Relaxed structures: Zn3P2

In Zn3P2, every P atom was replaced by As or Sb. Each began in the structure of Zn3P2, and the atoms and the lattice relaxed within its symmetry.

Zn3As2 (P42/nmc), relaxed in PBE:
{"group": "P4_2/nmc", "origin": 2, "cell": {"a": 8.441, "c": 11.872}, "sites": [["As", "4c", 0.25, 0.75, 0.5022], ["As", "4d", 0.25, 0.25, 0.0031], ["As", "8f", 0.0018, 0.5018, 0.25], ["Zn", "8g", 0.0026, 0.75, 0.3963], ["Zn", "8g", 0.0286, 0.75, 0.8609], ["Zn", "8g", 0.0305, 0.25, 0.8626]]}

Zn3Sb2 (P42/nmc), unstable to distortion according to a learned potential, relaxed in PBE:
{"group": "P4_2/nmc", "origin": 2, "cell": {"a": 9.16, "c": 12.255}, "sites": [["Sb", "4c", 0.25, 0.75, 0.0364], ["Sb", "4d", 0.25, 0.25, 0.0018], ["Sb", "8f", 0.0157, 0.5157, 0.75], ["Zn", "8g", 0.0135, 0.25, 0.6235], ["Zn", "8g", 0.0375, 0.25, 0.8505], ["Zn", "8g", 0.0457, 0.75, 0.882]]}

Zn3As2 (P42/nmc), held on the lattice of Zn3P2, relaxed in PBE:
{"group": "P4_2/nmc", "origin": 2, "cell": {"a": 8.121, "c": 11.432}, "sites": [["As", "4c", 0.25, 0.75, 0.5272], ["As", "4d", 0.25, 0.25, 0.4996], ["As", "8f", 0.0088, 0.5088, 0.25], ["Zn", "8g", 0.0016, 0.75, 0.8526], ["Zn", "8g", 0.0073, 0.25, 0.8755], ["Zn", "8g", 0.0123, 0.75, 0.4019]]}
